Relaxed structures: Ta2Si

In Ta2Si, one Si atom in 8 was replaced by Mo, Pd or Pb. All runs used one cell of 24 atoms, in which the atoms and the lattice relaxed.

Ta2Si (I4/mcm), relaxed in r2SCAN+rVV10+SOC:
{"group": "I4/mcm", "cell": {"a": 6.151, "c": 5.04}, "sites": [["Si", "4a", 0, 0, 0.25], ["Ta", "8h", 0.1633, 0.3367, 0.5]]}

Ta2Si (I4/mcm), relaxed in HSE12:
{"group": "I4/mcm", "cell": {"a": 6.164, "c": 5.039}, "sites": [["Si", "4a", 0, 0, 0.25], ["Ta", "8h", 0.1643, 0.3357, 0.5]]}

Mo substituting for Si in Ta2Si (I4/mcm), 1 in 8, relaxed in r2SCAN:
{"group": "I422", "cell": {"a": 8.784, "c": 10.154}, "sites": [["Mo", "2b", 0, 0, 0.5], ["Si", "2a", 0, 0, 0], ["Si", "4c", 0, 0.5, 0], ["Si", "4d", 0, 0.5, 0.25], ["Si", "4e", 0, 0, 0.2479], ["Ta", "16k", 0.0888, 0.2502, 0.8767], ["Ta", "16k", 0.0891, 0.2507, 0.3726]]}

Mo substituting for Si in Ta2Si (I4/mcm), 1 in 8, relaxed in PBEsol:
{"group": "I422", "cell": {"a": 8.737, "c": 10.122}, "sites": [["Mo", "2b", 0, 0, 0.5], ["Si", "2a", 0, 0, 0], ["Si", "4c", 0, 0.5, 0], ["Si", "4d", 0, 0.5, 0.25], ["Si", "4e", 0, 0, 0.2481], ["Ta", "16k", 0.0893, 0.2502, 0.8766], ["Ta", "16k", 0.0895, 0.2505, 0.3725]]}

Mo substituting for Si in Ta2Si (I4/mcm), 1 in 8, relaxed in r2SCAN+rVV10+SOC:
{"group": "I422", "cell": {"a": 8.761, "c": 10.127}, "sites": [["Mo", "2b", 0, 0, 0.5], ["Si", "2a", 0, 0, 0], ["Si", "4c", 0, 0.5, 0], ["Si", "4d", 0, 0.5, 0.25], ["Si", "4e", 0, 0, 0.2477], ["Ta", "16k", 0.089, 0.2504, 0.8768], ["Ta", "16k", 0.0892, 0.251, 0.3725]]}

Mo substituting for Si in Ta2Si (I4/mcm), 1 in 8, relaxed in HSE06:
{"group": "I422", "cell": {"a": 8.787, "c": 10.15}, "sites": [["Mo", "2b", 0, 0, 0.5], ["Si", "2a", 0, 0, 0], ["Si", "4c", 0, 0.5, 0], ["Si", "4d", 0, 0.5, 0.25], ["Si", "4e", 0, 0, 0.2489], ["Ta", "16k", 0.088, 0.2499, 0.8766], ["Ta", "16k", 0.0885, 0.2504, 0.3733]]}

Mo substituting for Si in Ta2Si (I4/mcm), 1 in 8, relaxed in HSE12:
{"group": "I422", "cell": {"a": 8.784, "c": 10.14}, "sites": [["Mo", "2b", 0, 0, 0.5], ["Si", "2a", 0, 0, 0], ["Si", "4c", 0, 0.5, 0], ["Si", "4d", 0, 0.5, 0.25], ["Si", "4e", 0, 0, 0.249], ["Ta", "16k", 0.0878, 0.2498, 0.8767], ["Ta", "16k", 0.0881, 0.2505, 0.3735]]}

Pd substituting for Si in Ta2Si (I4/mcm), 1 in 8, relaxed in r2SCAN:
{"group": "I422", "cell": {"a": 8.782, "c": 10.078}, "sites": [["Pd", "2b", 0, 0, 0.5], ["Si", "2a", 0, 0, 0], ["Si", "4c", 0, 0.5, 0], ["Si", "4d", 0, 0.5, 0.25], ["Si", "4e", 0, 0, 0.2541], ["Ta", "16k", 0.0867, 0.2505, 0.874], ["Ta", "16k", 0.0908, 0.2536, 0.374]]}

Pd substituting for Si in Ta2Si (I4/mcm), 1 in 8, relaxed in PBEsol:
{"group": "I422", "cell": {"a": 8.737, "c": 10.05}, "sites": [["Pd", "2b", 0, 0, 0.5], ["Si", "2a", 0, 0, 0], ["Si", "4c", 0, 0.5, 0], ["Si", "4d", 0, 0.5, 0.25], ["Si", "4e", 0, 0, 0.2545], ["Ta", "16k", 0.087, 0.2504, 0.8739], ["Ta", "16k", 0.0914, 0.2535, 0.374]]}

Pd substituting for Si in Ta2Si (I4/mcm), 1 in 8, relaxed in r2SCAN+rVV10+SOC:
{"group": "I422", "cell": {"a": 8.758, "c": 10.053}, "sites": [["Pd", "2b", 0, 0, 0.5], ["Si", "2a", 0, 0, 0], ["Si", "4c", 0, 0.5, 0], ["Si", "4d", 0, 0.5, 0.25], ["Si", "4e", 0, 0, 0.2542], ["Ta", "16k", 0.087, 0.2505, 0.874], ["Ta", "16k", 0.091, 0.2537, 0.3741]]}

Pd substituting for Si in Ta2Si (I4/mcm), 1 in 8, relaxed in HSE06:
{"group": "I422", "cell": {"a": 8.785, "c": 10.062}, "sites": [["Pd", "2b", 0, 0, 0.5], ["Si", "2a", 0, 0, 0], ["Si", "4c", 0, 0.5, 0], ["Si", "4d", 0, 0.5, 0.25], ["Si", "4e", 0, 0, 0.2549], ["Ta", "16k", 0.0863, 0.2503, 0.8738], ["Ta", "16k", 0.0905, 0.2532, 0.3742]]}

Pd substituting for Si in Ta2Si (I4/mcm), 1 in 8, relaxed in HSE12:
{"group": "I422", "cell": {"a": 8.782, "c": 10.047}, "sites": [["Pd", "2b", 0, 0, 0.5], ["Si", "2a", 0, 0, 0], ["Si", "4c", 0, 0.5, 0], ["Si", "4d", 0, 0.5, 0.25], ["Si", "4e", 0, 0, 0.2551], ["Ta", "16k", 0.0861, 0.2503, 0.8737], ["Ta", "16k", 0.0903, 0.2531, 0.3742]]}

Pb substituting for Si in Ta2Si (I4/mcm), 1 in 8, relaxed in r2SCAN:
{"group": "I422", "cell": {"a": 8.797, "c": 10.259}, "sites": [["Pb", "2b", 0, 0, 0.5], ["Si", "2a", 0, 0, 0], ["Si", "4c", 0, 0.5, 0], ["Si", "4d", 0, 0.5, 0.25], ["Si", "4e", 0, 0, 0.24], ["Ta", "16k", 0.0863, 0.253, 0.8758], ["Ta", "16k", 0.0903, 0.2605, 0.3685]]}

Pb substituting for Si in Ta2Si (I4/mcm), 1 in 8, relaxed in PBEsol:
{"group": "I422", "cell": {"a": 8.75, "c": 10.239}, "sites": [["Pb", "2b", 0, 0, 0.5], ["Si", "2a", 0, 0, 0], ["Si", "4c", 0, 0.5, 0], ["Si", "4d", 0, 0.5, 0.25], ["Si", "4e", 0, 0, 0.2404], ["Ta", "16k", 0.0868, 0.2529, 0.8758], ["Ta", "16k", 0.091, 0.2603, 0.3684]]}

Pb substituting for Si in Ta2Si (I4/mcm), 1 in 8, relaxed in r2SCAN+rVV10+SOC:
{"group": "I422", "cell": {"a": 8.772, "c": 10.232}, "sites": [["Pb", "2b", 0, 0, 0.5], ["Si", "2a", 0, 0, 0], ["Si", "4c", 0, 0.5, 0], ["Si", "4d", 0, 0.5, 0.25], ["Si", "4e", 0, 0, 0.2402], ["Ta", "16k", 0.0868, 0.2531, 0.8758], ["Ta", "16k", 0.0902, 0.2602, 0.3687]]}

Pb substituting for Si in Ta2Si (I4/mcm), 1 in 8, relaxed in HSE06:
{"group": "I422", "cell": {"a": 8.796, "c": 10.244}, "sites": [["Pb", "2b", 0, 0, 0.5], ["Si", "2a", 0, 0, 0], ["Si", "4c", 0, 0.5, 0], ["Si", "4d", 0, 0.5, 0.25], ["Si", "4e", 0, 0, 0.2405], ["Ta", "16k", 0.0856, 0.2529, 0.8757], ["Ta", "16k", 0.0894, 0.2602, 0.3685]]}

Pb substituting for Si in Ta2Si (I4/mcm), 1 in 8, relaxed in HSE12:
{"group": "I422", "cell": {"a": 8.793, "c": 10.221}, "sites": [["Pb", "2b", 0, 0, 0.5], ["Si", "2a", 0, 0, 0], ["Si", "4c", 0, 0.5, 0], ["Si", "4d", 0, 0.5, 0.25], ["Si", "4e", 0, 0, 0.2406], ["Ta", "16k", 0.0854, 0.2529, 0.8757], ["Ta", "16k", 0.0889, 0.26, 0.3685]]}
